Crystal record: BaSc2ZrS4 (C2/m)

The starting structure is that of ErLaSe2 (R-3m), with Se replaced by S and Er replaced by Sc and La replaced by equal parts of Ba and Zr in one ordered arrangement.

Method
PBE: plane-wave DFT (VASP), gave the structure
MACE-MPA-0: machine-learned potential, relaxed for itself

Computing times, on virtual CPUs of a shared server
Method | k-points | One run
PBE (VASP) | 11×11×5 | not given
TPSS (Quantum ESPRESSO) | 11×11×5 | 14 min on 16 CPUs
MACE-MPA-0 | n/a | under 1 s on 1 CPU
One run is the wall time to compute the 8-atom cell from scratch, at fixed geometry with those k-points, plus any analysis of its bands, orbitals and charges, which differs between methods.

The density of states is a broadened average over interpolated bands, and can be 20% or more from the value at the Fermi level itself. The formation energy's elemental references include the S8 molecule.

Properties
Method | Formation energy (eV/atom) | Volume per atom (Å³) | Bulk modulus (GPa) | Density of states at E_F (states/eV per atom)
PBE | −1.713 | 22.44 | n/a | 0.40
MACE-MPA-0 | −1.722 | 22.30 | 59 | n/a

It has no band gap in PBE, and the states at the Fermi level are mainly Sc d and Zr d.

Stability
At 0 K, MACE-MPA-0 finds it unstable, with imaginary vibration in a supercell of 64 atoms (down to 31i cm⁻¹).

Structure
Monoclinic, C2/m (No. 12), with a = 12.089 Å, b = 3.726 Å, c = 8.083 Å, β = 99.5°
S 4i (0.1199, 0, 0.874), 4i (0.6379, 0, 0.303)
Sc 4i (0.2320, 0, 0.165)
Zr 2b (0, 1/2, 0)
Ba 2c (0, 0, 1/2)